Relaxed structures: GaAlNP

Biaxial strain was applied to GaAlNP in the (10-10) plane. Positive strain is tensile. Indices refer to the conventional cell of the ordered crystal (P3m1). The atoms and the rest of the lattice relaxed, so that the only stress is the imposed one.

GaAlNP (P3m1), -1% biaxial strain in the (10-10) plane, relaxed in PBEsol (VASP):
{"group": "Cm", "cell": {"a": 6.125, "b": 3.465, "c": 5.758, "beta": 90.12}, "sites": [["Al", "2a", 0.1673, 0.5, 0.0446], ["Ga", "2a", 0.0018, 0, 0.4658], ["N", "2a", 0.1679, 0.5, 0.3707], ["P", "2a", 0.4964, 0.5, 0.8689]]}

GaAlNP (P3m1), -2% biaxial strain in the (10-10) plane, relaxed in PBEsol (VASP):
{"group": "Cm", "cell": {"a": 6.175, "b": 3.43, "c": 5.7, "beta": 90.33}, "sites": [["Al", "2a", 0.1672, 0.5, 0.0441], ["Ga", "2a", 0.0039, 0, 0.4649], ["N", "2a", 0.1694, 0.5, 0.3719], ["P", "2a", 0.4929, 0.5, 0.8691]]}

GaAlNP (P3m1), -3% biaxial strain in the (10-10) plane, relaxed in PBEsol (VASP):
{"group": "Cm", "cell": {"a": 6.229, "b": 3.395, "c": 5.642, "beta": 90.57}, "sites": [["Al", "2a", 0.1668, 0.5, 0.0435], ["Ga", "2a", 0.0064, 0, 0.4639], ["N", "2a", 0.171, 0.5, 0.3732], ["P", "2a", 0.4891, 0.5, 0.8693]]}

GaAlNP (P3m1), -3% biaxial strain in the (10-10) plane, other dimensions held, relaxed in PBEsol (VASP):
{"group": "Cm", "cell": {"a": 6.063, "b": 3.395, "c": 5.642, "beta": 90.0}, "sites": [["Al", "2a", 0.1674, 0.5, 0.9551], ["Ga", "2a", 0.0018, 0, 0.5359], ["N", "2a", 0.1691, 0.5, 0.6265], ["P", "2a", 0.495, 0.5, 0.1325]]}
